Crystal record: NbMoReS6 (Cm)

The starting structure is that of MoS2 (R3m), with 1/3 of the Mo replaced by Nb and 1/3 of the Mo replaced by Re in one ordered arrangement.

The geometry is from r2SCAN+D3(BJ) (our DFT code, 500 eV cutoff) under symmetry constraints. Single-point runs followed with the hybrid PBE0 (our DFT code).

Computing times, on virtual CPUs of a shared Intel Xeon (Granite Rapids) server
Method | k-points | One run
r2SCAN+D3(BJ) (our DFT code) | 8×8×8 | 92 s on 6 CPUs
r2SCAN+D3(BJ) (VASP) | 8×8×8 | not given
r2SCAN+D3(BJ)-ATM (our DFT code) | 8×8×8 | 64 s on 4 CPUs
PBE0 (our DFT code) | 5×5×5 | 4.8 min on 4 CPUs
One run is the wall time to compute the 9-atom cell from scratch, at fixed geometry with those k-points, plus any analysis of its bands, orbitals and charges, which differs between methods.

The PBE0 k-mesh misses a band edge, which was reached by a step of 0.13 eV along the r2SCAN+D3(BJ) bands. Spin-orbit coupling is left out of the properties listed below, though the crystal holds Re. The formation energy's elemental references include the S8 molecule. In r2SCAN+D3(BJ), the conduction edge lies off the points of symmetry and was only roughly located, which at times puts the electron mass 10% or more off.

data_NbMoReS6
_symmetry_space_group_name_H-M 'Cm'
_symmetry_Int_Tables_number 8
_cell_length_a 12.47
_cell_length_b 3.191
_cell_length_c 9.592
_cell_angle_alpha 90
_cell_angle_beta 121.33
_cell_angle_gamma 90
loop_
_atom_site_label
_atom_site_fract_x
_atom_site_fract_y
_atom_site_fract_z
S1 0.2221 0 0.1974
S2 0.0021 0 0.252
S3 0.8873 0 0.5193
S4 0.6596 0 0.5776
S5 0.5591 0 0.8634
S6 0.3339 0 0.9221
Nb1 0.3327 0 0.6667
Mo1 0.0015 0 0.0024
Re1 0.6658 0 0.3331

At 0 K, r2SCAN+D3(BJ)-ATM in our DFT code finds no imaginary vibration at the zone centre, though the machine-learned potential PET-MAD-S 1.6+D3(BJ) finds it unstable, with imaginary vibration in a supercell of 72 atoms (down to 31i cm⁻¹).

Method | Band gap (eV) | Formation energy (eV/atom) | Volume per atom (Å³) | Harmonic-mean electron mass (m_e)
r2SCAN+D3(BJ) | 0.57 | −1.073 | 18.11 | 0.824
PBE0 | 1.66 | n/a | n/a | n/a

In r2SCAN+D3(BJ) the gap is indirect; the valence edge is mainly S p, Mo d and Nb d.